Relaxed structures: Al4TeSeS2

Biaxial strain was applied to Al4TeSeS2 in the (0001) plane. Positive strain is tensile. The atoms and the rest of the lattice relaxed, so that the only stress is the imposed one.

Al4TeSeS2 (P3m1), +0.5% biaxial strain in the (0001) plane, relaxed in PBE+D3(BJ) (VASP):
{"group": "P3m1", "cell": {"a": 3.743, "c": 16.096}, "sites": [["Al", "1b", "1/3", "2/3", 0.4328], ["Al", "1b", "1/3", "2/3", 0.5921], ["Al", "1c", "2/3", "1/3", 0.0628], ["Al", "1c", "2/3", "1/3", 0.904], ["S", "1a", 0, 0, 0.6521], ["S", "1b", "1/3", "2/3", 0.8435], ["Se", "1a", 0, 0, 0.3602], ["Te", "1b", "1/3", "2/3", 0.1525]]}

Al4TeSeS2 (P3m1), +1% biaxial strain in the (0001) plane, relaxed in PBE+D3(BJ) (VASP):
{"group": "P3m1", "cell": {"a": 3.762, "c": 16.046}, "sites": [["Al", "1b", "1/3", "2/3", 0.4327], ["Al", "1b", "1/3", "2/3", 0.5924], ["Al", "1c", "2/3", "1/3", 0.0629], ["Al", "1c", "2/3", "1/3", 0.9036], ["S", "1a", 0, 0, 0.6521], ["S", "1b", "1/3", "2/3", 0.8435], ["Se", "1a", 0, 0, 0.3604], ["Te", "1b", "1/3", "2/3", 0.1523]]}

Al4TeSeS2 (P3m1), +1.5% biaxial strain in the (0001) plane, relaxed in PBE+D3(BJ) (VASP):
{"group": "P3m1", "cell": {"a": 3.78, "c": 15.994}, "sites": [["Al", "1b", "1/3", "2/3", 0.4326], ["Al", "1b", "1/3", "2/3", 0.5928], ["Al", "1c", "2/3", "1/3", 0.063], ["Al", "1c", "2/3", "1/3", 0.9032], ["S", "1a", 0, 0, 0.652], ["S", "1b", "1/3", "2/3", 0.8435], ["Se", "1a", 0, 0, 0.3606], ["Te", "1b", "1/3", "2/3", 0.1521]]}

Al4TeSeS2 (P3m1), +1.5% biaxial strain in the (0001) plane, other dimensions held, relaxed in PBE+D3(BJ) (VASP):
{"group": "P3m1", "cell": {"a": 3.78, "c": 16.143}, "sites": [["Al", "1b", "1/3", "2/3", 0.433], ["Al", "1b", "1/3", "2/3", 0.5919], ["Al", "1c", "2/3", "1/3", 0.0627], ["Al", "1c", "2/3", "1/3", 0.9041], ["S", "1a", 0, 0, 0.6508], ["S", "1b", "1/3", "2/3", 0.8448], ["Se", "1a", 0, 0, 0.3615], ["Te", "1b", "1/3", "2/3", 0.1511]]}
